Relaxed structures: In4GaSb5

Shear strain was applied to In4GaSb5 between [010] and [100]. The strain is the decrease of the right angle between them, in hundredths of a radian. Indices refer to the conventional cell of the ordered crystal (Imm2). On the cubic axes of the simpler crystal in which Ga and In aren't told apart, [010] is of the type <110> and [100] is of the type <110>. Only the atoms relaxed in the strained cells.

In4GaSb5 (Imm2), +1.2% shear strain between [010] and [100], relaxed in PBEsol (VASP):
{"group": "C2", "cell": {"a": 23.173, "b": 6.421, "c": 4.566, "beta": 100.68}, "sites": [["Ga", "2a", 0, 0.0016, 0], ["In", "4c", 0.0968, 0.5008, 0.5966], ["In", "4c", 0.1974, 0.9982, 0.1973], ["Sb", "2b", 0, 0.7762, 0.5], ["Sb", "4c", 0.0945, 0.2438, 0.0943], ["Sb", "4c", 0.2, 0.7433, 0.6998]]}

In4GaSb5 (Imm2), +2.4% shear strain between [010] and [100], relaxed in PBEsol (VASP):
{"group": "C2", "cell": {"a": 23.12, "b": 6.421, "c": 4.567, "beta": 100.01}, "sites": [["Ga", "2a", 0, 0.0016, 0], ["In", "4c", 0.0968, 0.5008, 0.5962], ["In", "4c", 0.1974, 0.9982, 0.1973], ["Sb", "2b", 0, 0.7762, 0.5], ["Sb", "4c", 0.0945, 0.2438, 0.0939], ["Sb", "4c", 0.1999, 0.7433, 0.6996]]}

In4GaSb5 (Imm2), +3.6% shear strain between [010] and [100], relaxed in PBEsol (VASP):
{"group": "C2", "cell": {"a": 23.069, "b": 6.421, "c": 4.567, "beta": 99.35}, "sites": [["Ga", "2a", 0, 0.0016, 0], ["In", "4c", 0.0968, 0.5008, 0.5956], ["In", "4c", 0.1974, 0.9982, 0.1973], ["Sb", "2b", 0, 0.7762, 0.5], ["Sb", "4c", 0.0945, 0.2438, 0.0934], ["Sb", "4c", 0.1999, 0.7433, 0.6994]]}

In4GaSb5 (Imm2), +3.6% shear strain between [010] and [100], relaxed in r2SCAN (VASP):
{"group": "C2", "cell": {"a": 23.19, "b": 6.457, "c": 4.588, "beta": 99.34}, "sites": [["Ga", "2a", 0, 0.0033, 0], ["In", "4c", 0.0967, 0.5011, 0.5954], ["In", "4c", 0.1974, 0.9976, 0.1971], ["Sb", "2b", 0, 0.7768, 0.5], ["Sb", "4c", 0.0946, 0.2437, 0.0933], ["Sb", "4c", 0.2, 0.7427, 0.6993]]}
